Hexagonal La2NiGe3 from first principles

The starting structure is that of Dy2RhSi3 (P63/mmc), with Rh replaced by Ni, Si replaced by Ge, and Dy replaced by La.

Method
VASP relaxed the atoms and the lattice in PBE, with PBE PAW potentials (Ni_pv, Ge_d, La), a 520 eV cutoff, Gaussian smearing of 0.1 eV and 4×4×3 k-points along the computed cell's own vectors. The spins are collinear and spin–orbit coupling is left out, so no moment has an orbital part. An atom's moment is the part within a sphere round it, so the atoms' moments needn't add up to the cell's.

Computing times, on virtual CPUs of a shared server
Method | k-points | Work | Runs | Total CPU time
PBE (VASP) | 4×4×3 | 1 cell of 24 atoms, relaxed | 4 | 7.4 h
A total includes any relaxation, mostly from another method's geometry, and further runs for band edges, spin states, other properties or references, whose cells and meshes can differ.

The PBE formation energy is against the pure elements, each relaxed by the same method, and has no fitted corrections. In a test on known compounds, such values lay typically 0.05 eV per atom from measured enthalpies, and over 0.18 in one case of ten. It doesn't show whether the crystal is stable against other compounds.

Results
Net spin moment of the 24-atom cell: PBE gives 0.00 μB
Formation energy: PBE gives −0.810 eV/atom
Volume: PBE gives 22.34 Å³ per atom

In PBE the state given has no atom with a moment of 0.1 μB or more, and no gap or one of under 0.1 eV. Its spins started with sizes of 1.5 μB on Ni. The crystal was first relaxed from a start with parallel spins, and two other patterns of signs were then tried at that geometry. Both ended with much the same moments as the first. An order that wasn't tried may lie lower. The relaxation kept the symmetry of the atoms and their starting spins. Any distortions of under 0.02 Å were then averaged out. The crystal started in the space group P63/mmc and ended in P6/mmm.

Structure
The crystal is hexagonal, P6/mmm (No. 191), with a = 8.429 Å, c = 4.357 Å. These and the sites are of the conventional cell, and the computed one has 24 atoms.

Element | Site | Position | Spin moment in PBE (μB)
Ni | 2c | 1/3, 2/3, 0 | 0.00
Ge | 6l | 0.1731, 0.3461, 0 | 0.00
La | 1b | 0, 0, 1/2 | 0.00
La | 3g | 0, 1/2, 1/2 | 0.00